Relaxed structures: NaVO3

In NaVO3, one Na atom in 8 (site 2 of 2) was replaced by Li or Cd. All runs used one cell of 40 atoms, in which the atoms and the lattice relaxed.

NaVO3 (C2/c), relaxed in r2SCAN:
{"group": "C2/c", "cell": {"a": 10.622, "b": 9.419, "c": 5.88, "beta": 109.7}, "sites": [["Na", "4e", 0, 0.088, 0.75], ["Na", "4e", 0, 0.284, 0.25], ["O", "8f", 0.1275, 0.1002, 0.1663], ["O", "8f", 0.1435, 0.2512, 0.6741], ["O", "8f", 0.1478, 0.4973, 0.9486], ["V", "8f", 0.208, 0.4102, 0.7322]]}

Li substituting for Na (site 2 of 2) in NaVO3 (C2/c), 1 in 8, relaxed in r2SCAN:
{"group": "C2", "cell": {"a": 12.756, "b": 9.548, "c": 10.443, "beta": 120.51}, "sites": [["Li", "2a", 0, 0.4695, 0], ["Na", "2a", 0, 0.1507, 0], ["Na", "2b", 0, 0.0339, 0.5], ["Na", "2b", 0, 0.66, 0.5], ["Na", "4c", 0.2471, 0.3385, 0.2444], ["Na", "4c", 0.2483, 0.4685, 0.7499], ["O", "4c", 0.0372, 0.3394, 0.1637], ["O", "4c", 0.0393, 0.4887, 0.6807], ["O", "4c", 0.0444, 0.8512, 0.6693], ["O", "4c", 0.0471, 0.0066, 0.196], ["O", "4c", 0.102, 0.2514, 0.4563], ["O", "4c", 0.109, 0.7873, 0.9624], ["O", "4c", 0.1457, 0.7466, 0.2927], ["O", "4c", 0.1497, 0.2351, 0.7877], ["O", "4c", 0.1781, 0.5153, 0.0614], ["O", "4c", 0.2055, 0.6523, 0.5799], ["O", "4c", 0.2149, 0.1449, 0.0742], ["O", "4c", 0.2164, 0.0024, 0.5731], ["V", "4c", 0.0086, 0.8482, 0.216], ["V", "4c", 0.0096, 0.3314, 0.7146], ["V", "4c", 0.2312, 0.6645, 0.0387], ["V", "4c", 0.2449, 0.16, 0.5381]]}

Li substituting for Na (site 2 of 2) in NaVO3 (C2/c), 1 in 8, relaxed in PBEsol:
{"group": "C2", "cell": {"a": 12.751, "b": 9.672, "c": 10.456, "beta": 120.33}, "sites": [["Li", "2a", 0, 0.4682, 0], ["Na", "2a", 0, 0.1499, 0], ["Na", "2b", 0, 0.0312, 0.5], ["Na", "2b", 0, 0.6584, 0.5], ["Na", "4c", 0.2469, 0.3404, 0.2444], ["Na", "4c", 0.2482, 0.4718, 0.7491], ["O", "4c", 0.0358, 0.3387, 0.1626], ["O", "4c", 0.0397, 0.4847, 0.6792], ["O", "4c", 0.0436, 0.8504, 0.6685], ["O", "4c", 0.0463, 0.0042, 0.1944], ["O", "4c", 0.1, 0.2494, 0.4533], ["O", "4c", 0.1065, 0.7847, 0.9594], ["O", "4c", 0.1478, 0.7492, 0.2956], ["O", "4c", 0.1517, 0.2359, 0.7904], ["O", "4c", 0.177, 0.5177, 0.062], ["O", "4c", 0.2062, 0.6535, 0.5802], ["O", "4c", 0.2165, 0.1451, 0.0753], ["O", "4c", 0.2168, 0.0061, 0.5752], ["V", "4c", 0.0099, 0.8472, 0.2169], ["V", "4c", 0.0114, 0.3295, 0.7158], ["V", "4c", 0.2294, 0.6652, 0.0377], ["V", "4c", 0.2436, 0.1619, 0.5375]]}

Cd substituting for Na (site 2 of 2) in NaVO3 (C2/c), 1 in 8, spin-polarized, relaxed in r2SCAN:
{"group": "C2", "cell": {"a": 12.883, "b": 9.54, "c": 10.554, "beta": 120.74}, "sites": [["Cd", "2a", 0, 0.5114, 0], ["Na", "2a", 0, 0.1518, 0], ["Na", "2b", 0, 0.032, 0.5], ["Na", "2b", 0, 0.6619, 0.5], ["Na", "4c", 0.2477, 0.4683, 0.7486], ["Na", "4c", 0.2482, 0.8362, 0.75], ["O", "4c", 0.0358, 0.4932, 0.6785], ["O", "4c", 0.0424, 0.8506, 0.6688], ["O", "4c", 0.0427, 0.3406, 0.1708], ["O", "4c", 0.0454, 0.9998, 0.1891], ["O", "4c", 0.1029, 0.2526, 0.4592], ["O", "4c", 0.1066, 0.7722, 0.9566], ["O", "4c", 0.146, 0.7409, 0.2932], ["O", "4c", 0.1468, 0.2433, 0.7882], ["O", "4c", 0.1894, 0.5116, 0.0666], ["O", "4c", 0.2065, 0.6506, 0.5789], ["O", "4c", 0.2101, 0.1484, 0.0772], ["O", "4c", 0.2141, 0.0009, 0.5709], ["V", "4c", 0.0065, 0.3345, 0.7097], ["V", "4c", 0.0088, 0.8428, 0.2163], ["V", "4c", 0.2404, 0.6659, 0.0385], ["V", "4c", 0.2442, 0.1586, 0.5377]]}

Cd substituting for Na (site 2 of 2) in NaVO3 (C2/c), 1 in 8, spin-polarized, relaxed in PBEsol:
{"group": "C2", "cell": {"a": 12.866, "b": 9.704, "c": 10.534, "beta": 120.42}, "sites": [["Cd", "2a", 0, 0.5031, 0], ["Na", "2a", 0, 0.1494, 0], ["Na", "2b", 0, 0.0282, 0.5], ["Na", "2b", 0, 0.6592, 0.5], ["Na", "4c", 0.2475, 0.4728, 0.7484], ["Na", "4c", 0.2476, 0.8383, 0.7494], ["O", "4c", 0.0364, 0.488, 0.6775], ["O", "4c", 0.0413, 0.8488, 0.6682], ["O", "4c", 0.0428, 0.3375, 0.1707], ["O", "4c", 0.0457, 0.9965, 0.188], ["O", "4c", 0.1015, 0.2511, 0.4578], ["O", "4c", 0.1073, 0.7744, 0.9566], ["O", "4c", 0.1474, 0.7433, 0.2948], ["O", "4c", 0.148, 0.2423, 0.79], ["O", "4c", 0.1875, 0.5166, 0.0662], ["O", "4c", 0.2071, 0.652, 0.5791], ["O", "4c", 0.2112, 0.1497, 0.0767], ["O", "4c", 0.2145, 0.0054, 0.5739], ["V", "4c", 0.0075, 0.3319, 0.7099], ["V", "4c", 0.01, 0.8416, 0.2161], ["V", "4c", 0.2382, 0.6687, 0.0385], ["V", "4c", 0.2432, 0.1606, 0.5381]]}
